Relaxed structures: Ge3Si

In Ge3Si, one Ge atom in 24 (next to 4 Ge) was replaced by Ga or Pb. All runs used one cell of 32 atoms, in which the atoms and the lattice relaxed.

Ge3Si (Cmcm), relaxed in r2SCAN+rVV10:
{"group": "Cmcm", "cell": {"a": 7.922, "b": 11.172, "c": 3.954}, "sites": [["Ge", "4c", 0, 0.4373, 0.25], ["Ge", "8g", 0.2471, 0.1861, 0.75], ["Si", "4c", 0, 0.06, 0.75]]}

Ge3Si (Cmcm), relaxed in HSE06:
{"group": "Cmcm", "cell": {"a": 7.947, "b": 11.236, "c": 3.972}, "sites": [["Ge", "4c", 0, 0.4373, 0.25], ["Ge", "8g", 0.247, 0.1861, 0.75], ["Si", "4c", 0, 0.0598, 0.75]]}

Ge3Si (Cmcm), relaxed in r2SCANh+SOC:
{"group": "Cmcm", "cell": {"a": 7.917, "b": 11.194, "c": 3.958}, "sites": [["Ge", "4c", 0, 0.4373, 0.25], ["Ge", "8g", 0.2471, 0.1862, 0.75], ["Si", "4c", 0, 0.06, 0.75]]}

Ga substituting for Ge (next to 4 Ge) in Ge3Si (Cmcm), 1 in 24, relaxed in r2SCAN:
{"group": "Imm2", "cell": {"a": 7.946, "b": 15.815, "c": 11.245}, "sites": [["Ga", "2a", 0, 0, 0.5642], ["Ge", "2b", 0, 0.5, 0.5634], ["Ge", "4c", 0.247, 0, 0.1864], ["Ge", "4c", 0.2489, 0.5, 0.1848], ["Ge", "4d", 0, 0.1232, 0.4362], ["Ge", "4d", 0, 0.2483, 0.5622], ["Ge", "4d", 0, 0.3743, 0.4382], ["Ge", "8e", 0.2475, 0.3741, 0.8139], ["Ge", "8e", 0.2476, 0.2509, 0.1854], ["Ge", "8e", 0.2483, 0.1241, 0.8145], ["Si", "2a", 0, 0, 0.0599], ["Si", "2b", 0, 0.5, 0.0624], ["Si", "4d", 0, 0.1251, 0.9398], ["Si", "4d", 0, 0.2503, 0.0598], ["Si", "4d", 0, 0.3755, 0.94]]}

Ga substituting for Ge (next to 4 Ge) in Ge3Si (Cmcm), 1 in 24, relaxed in PBEsol:
{"group": "Imm2", "cell": {"a": 7.945, "b": 15.796, "c": 11.234}, "sites": [["Ga", "2b", 0, 0.5, 0.4356], ["Ge", "2a", 0, 0, 0.4365], ["Ge", "4c", 0.2469, 0.5, 0.8137], ["Ge", "4c", 0.249, 0, 0.8155], ["Ge", "4d", 0, 0.1258, 0.5617], ["Ge", "4d", 0, 0.2519, 0.4378], ["Ge", "4d", 0, 0.3771, 0.5639], ["Ge", "8e", 0.2473, 0.1259, 0.1861], ["Ge", "8e", 0.2475, 0.249, 0.8147], ["Ge", "8e", 0.2482, 0.376, 0.1853], ["Si", "2a", 0, 0, 0.9376], ["Si", "2b", 0, 0.5, 0.9402], ["Si", "4d", 0, 0.1244, 0.0599], ["Si", "4d", 0, 0.2497, 0.9403], ["Si", "4d", 0, 0.3749, 0.0601]]}

Ga substituting for Ge (next to 4 Ge) in Ge3Si (Cmcm), 1 in 24, relaxed in r2SCAN+rVV10:
{"group": "Imm2", "cell": {"a": 7.924, "b": 15.767, "c": 11.21}, "sites": [["Ga", "2a", 0, 0, 0.5641], ["Ge", "2b", 0, 0.5, 0.5635], ["Ge", "4c", 0.247, 0, 0.1864], ["Ge", "4c", 0.249, 0.5, 0.1847], ["Ge", "4d", 0, 0.1232, 0.4362], ["Ge", "4d", 0, 0.2483, 0.5622], ["Ge", "4d", 0, 0.3743, 0.4382], ["Ge", "8e", 0.2475, 0.3741, 0.8138], ["Ge", "8e", 0.2477, 0.2509, 0.1854], ["Ge", "8e", 0.2483, 0.124, 0.8145], ["Si", "2a", 0, 0, 0.06], ["Si", "2b", 0, 0.5, 0.0625], ["Si", "4d", 0, 0.1251, 0.9398], ["Si", "4d", 0, 0.2503, 0.0599], ["Si", "4d", 0, 0.3756, 0.94]]}

Ga substituting for Ge (next to 4 Ge) in Ge3Si (Cmcm), 1 in 24, relaxed in HSE06:
{"group": "Imm2", "cell": {"a": 7.93, "b": 15.88, "c": 11.288}, "sites": [["Ga", "2a", 0, 0, 0.5622], ["Ge", "2b", 0, 0.5, 0.5629], ["Ge", "4c", 0.2466, 0, 0.187], ["Ge", "4c", 0.2482, 0.5, 0.1862], ["Ge", "4d", 0, 0.1237, 0.4369], ["Ge", "4d", 0, 0.2486, 0.5615], ["Ge", "4d", 0, 0.3745, 0.439], ["Ge", "8e", 0.2474, 0.374, 0.8134], ["Ge", "8e", 0.2476, 0.2509, 0.1856], ["Ge", "8e", 0.248, 0.1243, 0.8142], ["Si", "2a", 0, 0, 0.0594], ["Si", "2b", 0, 0.5, 0.0611], ["Si", "4d", 0, 0.1252, 0.9405], ["Si", "4d", 0, 0.2503, 0.0596], ["Si", "4d", 0, 0.3754, 0.9403]]}

Pb substituting for Ge (next to 4 Ge) in Ge3Si (Cmcm), 1 in 24, relaxed in r2SCAN:
{"group": "Imm2", "cell": {"a": 8.002, "b": 15.969, "c": 11.281}, "sites": [["Ge", "2b", 0, 0.5, 0.5635], ["Ge", "4c", 0.2323, 0.5, 0.1956], ["Ge", "4c", 0.2473, 0, 0.1857], ["Ge", "4d", 0, 0.1333, 0.4254], ["Ge", "4d", 0, 0.2491, 0.5624], ["Ge", "4d", 0, 0.3742, 0.4423], ["Ge", "8e", 0.2436, 0.3734, 0.8101], ["Ge", "8e", 0.2484, 0.252, 0.1845], ["Ge", "8e", 0.2496, 0.374, 0.3177], ["Pb", "2a", 0, 0, 0.5616], ["Si", "2a", 0, 0, 0.0602], ["Si", "2b", 0, 0.5, 0.0614], ["Si", "4d", 0, 0.1249, 0.9406], ["Si", "4d", 0, 0.2501, 0.0599], ["Si", "4d", 0, 0.3748, 0.9402]]}

Pb substituting for Ge (next to 4 Ge) in Ge3Si (Cmcm), 1 in 24, relaxed in PBEsol:
{"group": "Imm2", "cell": {"a": 7.999, "b": 15.959, "c": 11.27}, "sites": [["Ge", "2b", 0, 0.5, 0.5634], ["Ge", "4c", 0.2321, 0.5, 0.1956], ["Ge", "4c", 0.2472, 0, 0.1856], ["Ge", "4d", 0, 0.1332, 0.4248], ["Ge", "4d", 0, 0.2488, 0.5624], ["Ge", "4d", 0, 0.3741, 0.4424], ["Ge", "8e", 0.243, 0.3734, 0.81], ["Ge", "8e", 0.2482, 0.252, 0.1844], ["Ge", "8e", 0.2497, 0.3739, 0.318], ["Pb", "2a", 0, 0, 0.5614], ["Si", "2a", 0, 0, 0.0601], ["Si", "2b", 0, 0.5, 0.0612], ["Si", "4d", 0, 0.1249, 0.9408], ["Si", "4d", 0, 0.2501, 0.0599], ["Si", "4d", 0, 0.3748, 0.9406]]}

Pb substituting for Ge (next to 4 Ge) in Ge3Si (Cmcm), 1 in 24, relaxed in r2SCAN+rVV10:
{"group": "Imm2", "cell": {"a": 7.977, "b": 15.919, "c": 11.246}, "sites": [["Ge", "2b", 0, 0.5, 0.5635], ["Ge", "4c", 0.2323, 0.5, 0.1957], ["Ge", "4c", 0.2473, 0, 0.1857], ["Ge", "4d", 0, 0.1332, 0.4251], ["Ge", "4d", 0, 0.249, 0.5624], ["Ge", "4d", 0, 0.3742, 0.4424], ["Ge", "8e", 0.2434, 0.3734, 0.81], ["Ge", "8e", 0.2484, 0.252, 0.1845], ["Ge", "8e", 0.2496, 0.374, 0.3178], ["Pb", "2a", 0, 0, 0.5615], ["Si", "2a", 0, 0, 0.0602], ["Si", "2b", 0, 0.5, 0.0613], ["Si", "4d", 0, 0.1249, 0.9405], ["Si", "4d", 0, 0.2501, 0.06], ["Si", "4d", 0, 0.3748, 0.9402]]}

Pb substituting for Ge (next to 4 Ge) in Ge3Si (Cmcm), 1 in 24, relaxed in HSE06:
{"group": "Imm2", "cell": {"a": 8.001, "b": 15.99, "c": 11.31}, "sites": [["Ge", "2a", 0, 0, 0.4365], ["Ge", "4c", 0.2326, 0, 0.8048], ["Ge", "4c", 0.2472, 0.5, 0.8142], ["Ge", "4d", 0, 0.1257, 0.5578], ["Ge", "4d", 0, 0.2508, 0.4376], ["Ge", "4d", 0, 0.3671, 0.574], ["Ge", "8e", 0.2436, 0.1265, 0.1898], ["Ge", "8e", 0.2482, 0.2481, 0.8154], ["Ge", "8e", 0.2498, 0.126, 0.6825], ["Pb", "2b", 0, 0.5, 0.4382], ["Si", "2a", 0, 0, 0.9391], ["Si", "2b", 0, 0.5, 0.94], ["Si", "4d", 0, 0.1252, 0.0597], ["Si", "4d", 0, 0.2499, 0.9403], ["Si", "4d", 0, 0.3751, 0.0594]]}

Pb substituting for Ge (next to 4 Ge) in Ge3Si (Cmcm), 1 in 24, relaxed in r2SCANh+SOC:
{"group": "Imm2", "cell": {"a": 7.97, "b": 15.931, "c": 11.268}, "sites": [["Ge", "2b", 0, 0.5, 0.5634], ["Ge", "4c", 0.2326, 0.5, 0.1953], ["Ge", "4c", 0.2473, 0, 0.1859], ["Ge", "4d", 0, 0.1329, 0.4261], ["Ge", "4d", 0, 0.2492, 0.5624], ["Ge", "4d", 0, 0.3743, 0.4422], ["Ge", "8e", 0.2438, 0.3735, 0.8101], ["Ge", "8e", 0.2483, 0.2519, 0.1847], ["Ge", "8e", 0.2496, 0.374, 0.3174], ["Pb", "2a", 0, 0, 0.5618], ["Si", "2a", 0, 0, 0.0602], ["Si", "2b", 0, 0.5, 0.061], ["Si", "4d", 0, 0.1249, 0.9405], ["Si", "4d", 0, 0.2501, 0.0599], ["Si", "4d", 0, 0.3748, 0.94]]}
